Hg4Sn4S2Te5Se (P2/m)

Hg4Sn4S2Te5Se was derived from Pb2Sn2SSe3 (R-3m; itself made from PbSe by substitution) by replacing 83.3% of the Se by Te in an ordered pattern, then replacing Pb by Hg.

Method
r2SCAN: meta-GGA DFT (VASP), gave the structure
PBEsol: plane-wave DFT (VASP), relaxed for itself
PET-OMat-S: machine-learned potential, relaxed for itself

Computing times, on virtual CPUs of a shared Intel Xeon server
Method | k-points | One run
r2SCAN (VASP) | 8×5×3 | not given
r2SCAN (GPAW) | 8×5×3 | 9.2 min on 8 CPUs
PBEsol (VASP) | 8×5×3 | not given
LAK (VASP) | 8×5×3 | not given
v2-sregTM (VASP) | 8×5×3 | not given
PET-OMat-S | n/a | under 1 s on 1 CPU
One run is the wall time to compute the 16-atom cell from scratch, at fixed geometry with those k-points, plus any analysis of its bands, orbitals and charges, which differs between methods.

A machine-learned potential finds that this structure, once disturbed, distorts and gains at least 61 meV per atom. The formation energy's elemental references include the S8 molecule. The density of states is a broadened average over interpolated bands, and can be 20% or more from the value at the Fermi level itself.

Structure
data_Hg4Sn4S2Te5Se
_symmetry_space_group_name_H-M 'P2/m'
_symmetry_Int_Tables_number 10
_cell_length_a 7.39
_cell_length_b 4.284
_cell_length_c 14.137
_cell_angle_alpha 90
_cell_angle_beta 100.48
_cell_angle_gamma 90
loop_
_atom_site_label
_atom_site_fract_x
_atom_site_fract_y
_atom_site_fract_z
S1 0 0 0
S2 0.5 0.5 0
Te1 0.2444 0.5 0.242
Te2 0.7425 0 0.2341
Te3 0.5 0 0.5
Se1 0 0.5 0.5
Sn1 0.6294 0.5 0.3659
Sn2 0.1147 0 0.3705
Hg1 0.3656 0 0.1019
Hg2 0.8673 0.5 0.101

Stability
At 0 K, PET-OMat-S finds it unstable, with imaginary vibration at the zone centre (down to 57i cm⁻¹).

Properties
Method | Formation energy (eV/atom) | Volume per atom (Å³) | Bulk modulus (GPa) | Density of states within 0.4 eV of E_F (states/eV per atom)
r2SCAN | −0.154 | 27.51 | n/a | 0.33
PBEsol | −0.173 | 26.45 | n/a | 0.34
PET-OMat-S | −0.143 | 28.21 | 45 | n/a

It has no band gap in r2SCAN.